Crystal record: Y6Si2PTe3 (C2/m)

The starting structure is a calculated one from the Alexandria database (agm004598400).

Method
VASP relaxed the cell in r2SCAN, with PBE PAW potentials (Si, P, Y_sv, Te), a 450 eV cutoff, Gaussian smearing of 0.1 eV. A copy was also relaxed with PBEsol (VASP) and the machine-learned potential MACE-MPA-0.

Computing times, on virtual CPUs of a shared Intel Xeon server
Method | k-points | One run
r2SCAN (VASP) | 8×4×8 | not given
r2SCAN (GPAW) | 8×4×8 | 31 min on 8 CPUs
PBEsol (VASP) | 8×4×8 | not given
MACE-MPA-0 | n/a | under 1 s on 1 CPU
One run is the wall time to compute the 12-atom cell from scratch, at fixed geometry with those k-points, plus any analysis of its bands, orbitals and charges, which differs between methods.

The formation energy's elemental references include orthorhombic P. The density of states is a broadened average over interpolated bands, and can be 20% or more from the value at the Fermi level itself.

Structure
The crystal is monoclinic (C2/m). Its primitive cell in POSCAR format:
Y6Si2PTe3
1.0
0 4.2011 0
-2.2156 0 8.2798
9.3112 -2.1006 0.0115
Si P Y Te
2 1 6 3
Direct
0.3341 0.6687 0.6682
0.6659 0.3313 0.3318
0 0 0
0.159 0.1012 0.318
0.841 0.8988 0.682
0.1735 0.5653 0.3469
0.8265 0.4347 0.6531
0.4918 0.7695 0.9836
0.5082 0.2305 0.0164
0 0.5 0
0.3343 0.166 0.6686
0.6657 0.834 0.3314

Properties
Property | r2SCAN | PBEsol | MACE-MPA-0
Formation energy (eV/atom) | −1.500 | −1.323 | −1.302
Volume per atom (Å³) | 27.00 | 25.83 | 27.01
Bulk modulus (GPa) | n/a | n/a | 64
Density of states within 0.4 eV of E_F (states/eV per atom) | 0.23 | 0.25 | n/a

It has no band gap in r2SCAN, and the states at the Fermi level are mainly Y d.

Stability
At 0 K, MACE-MPA-0 finds no imaginary vibration in a supercell of 24 atoms.